Crystal record: GaCuSO (R3m)

This crystal was built from LaCuO2 (R-3m) by replacing 50% of the O by S in an ordered pattern, then replacing La by Ga.

How was it computed?
The geometry is from PBEsol (VASP, 520 eV cutoff) under symmetry constraints. Single-point runs followed with the hybrid HSE06 (VASP). Values from the machine-learned potential MACE-MPA-0 and the hybrid SOGGA11-X (VASP) follow a separate relaxation.

Computing times, on virtual CPUs of a shared Intel Xeon server
Method | k-points | One run
PBEsol (VASP) | 11×11×11 | 79 s on 1 CPU
HSE06 (VASP) | 6×6×6 | 6.3 min on 16 CPUs
SOGGA11-X (VASP) | 5×5×5 | 6.5 min on 16 CPUs
RPA@r2SCAN (VASP) | n/a | 43 min on 16 CPUs
MACE-MPA-0 | n/a | under 1 s on 1 CPU
One run is the wall time to compute the 4-atom cell from scratch, at fixed geometry with those k-points, plus any analysis of its bands, orbitals and charges, which differs between methods. Semilocal runs correct the energies, forces and stresses of SOGGA11-X (VASP) for a coarse k-mesh, and a single run's time leaves them out. The RPA's time for a cell covers about twenty starts of its program, on the primitive cell and several k-meshes, which count as one run.

The formation energy's elemental references include the S8 molecule. SOGGA11-X is a global hybrid GGA of the Minnesota family, with many parameters that were fitted to molecules. SOGGA11-X typically makes a semiconductor's gap 1.6 eV too wide.

Where are the atoms?
{"space_group": "R3m (No. 160, hexagonal axes)", "abc_angstrom": [3.307, 3.307, 18.733], "angles": [90, 90, 120], "sites": [["S", "3a", 0, 0, 0.6041], ["O", "3a", 0, 0, 0.3941], ["Cu", "3a", 0, 0, 0.4921], ["Ga", "3a", 0, 0, 0.0097]]}

Ga has 3 O at 2.14 and 3 S at 2.34 Å.

What does the calculation predict?
Band gap (eV): PBEsol gives 0.05, HSE06 gives 1.24, SOGGA11-X gives 3.14
Formation energy (eV/atom): PBEsol gives −0.724, MACE-MPA-0 gives −0.779
Volume per atom (Å³): PBEsol gives 14.79, MACE-MPA-0 gives 15.27, SOGGA11-X gives 15.17
Bulk modulus (GPa): PBEsol gives 104
Shear modulus (GPa): PBEsol gives 19
Highest TO phonon at Γ (cm⁻¹): PBEsol gives 616, MACE-MPA-0 gives 575

The PBEsol gap is so narrow that the bands may be crossed or inverted.

What is known of its stability?
At 0 K, PBEsol finds no imaginary vibration at the zone centre, though MACE-MPA-0 finds it unstable against strain. The RPA's numerical error is about 5 meV per atom in a crystal with a clear gap and 15 in one without, or at times three times that, so it doesn't resolve smaller differences. In RPA@r2SCAN (VASP), at the PBEsol geometry and so with some strain energy, this crystal's formation energy from the elements is −0.902 eV/atom.